Crystal record: Ca2CrNbO6 (P21/m)

The starting structure is that of Ca2TiTaO6 (P21/m), with Ti replaced by Cr, and Ta replaced by Nb.

Method
VASP relaxed the atoms and the lattice in PBE+U, with PBE PAW potentials (O, Ca_pv, Cr_pv, Nb_pv), a 520 eV cutoff, Gaussian smearing of 0.05 eV, U = 3.7 eV on Cr d and 4×3×4 k-points along the computed cell's own vectors. r2SCAN was run once at that geometry, with no U, from the same starting spins. Its potential for Cr has the 3p shell in the core. The spins are collinear and spin–orbit coupling is left out, so no moment has an orbital part. An atom's moment is the part within a sphere round it, so the atoms' moments needn't add up to the cell's. In a test, such moments on V to Ni lay typically 0.2 to 0.4 μB from measured ordered moments. In a test, a search of spin orders like the one below ended with antiparallel spins for three in four known antiferromagnets, and with parallel ones for seven in eight ferromagnets.

Computing times, on virtual CPUs of a shared server
Method | k-points | Work | Runs | Total CPU time
PBE+U (VASP) | 4×3×4 | 1 cell of 20 atoms, relaxed | 5 | 73 min
r2SCAN (VASP) | 4×3×4 | 1 cell of 20 atoms, fixed geometry | 1 | 40 min
A total includes any relaxation, mostly from another method's geometry, and further runs for band edges, spin states, other properties or references, whose cells and meshes can differ.

The PBE+U formation energy is against the pure elements, each relaxed by the same method but with no U on Cr. It includes the fitted corrections of Wang et al. (2021) that the Materials Project uses: −0.687 eV for each O and −1.999 eV for each Cr. In a test on known compounds, such values lay typically 0.05 eV per atom from measured enthalpies, and over 0.18 in one case of ten. It doesn't show whether the crystal is stable against other compounds.

Structure
The crystal is monoclinic (P21/m). Its 20-atom cell in fractional coordinates:
a, b, c = 5.453, 7.841, 5.612 Å; α, β, γ = 90°, 90.15°, 90°
O 0.2004 0.4525 0.7916
O 0.7061 0.5454 0.7019
O 0.7996 0.5475 0.2084
O 0.2939 0.0454 0.2981
O 0.9075 0.25 0.4714
O 0.2939 0.4546 0.2981
O 0.7061 0.9546 0.7019
O 0.2004 0.0475 0.7916
O 0.4081 0.75 0.0308
O 0.7996 0.9525 0.2084
O 0.5919 0.25 0.9692
O 0.0925 0.75 0.5286
Ca 0.9938 0.75 0.9595
Ca 0.5117 0.75 0.4361
Ca 0.4883 0.25 0.5639
Ca 0.0062 0.25 0.0405
Cr 0.5 0 0
Cr 0.5 0.5 0
Nb 0 0 0.5
Nb 0 0.5 0.5

Spin moments in μB, in the same order of atoms:
PBE+U: 0.01 0.01 0.01 −0.01 0.00 0.01 −0.01 −0.01 0.00 −0.01 0.00 0.00 0.00 0.00 0.00 0.00 2.88 −2.88 0.01 −0.01
r2SCAN: 0.00 0.00 0.00 0.00 0.00 0.00 0.00 0.00 0.00 0.00 0.00 0.00 0.00 0.00 0.00 0.00 2.80 −2.80 0.03 −0.03

Results
Property | Method and value
Net spin moment of the 20-atom cell | PBE+U gives 0.00 μB, r2SCAN gives 0.00 μB
Formation energy | PBE+U gives −3.103 eV/atom
Volume | PBE+U gives 12.00 Å³ per atom

In PBE+U the state given has antiparallel spins that cancel, and a gap at the computed k-points. Its spins started with sizes of 4 μB on Cr. The crystal was first relaxed from a start with parallel spins, and one other pattern of signs was then tried at that geometry. That lay 13 meV per atom of Cr below the first state, so it was relaxed in its turn and is the one given. The first had parallel spins, with a net moment of 6.00 μB for this cell. An order that wasn't tried may lie lower. The relaxation kept the symmetry of the atoms and their starting spins. Any distortions of under 0.02 Å were then averaged out.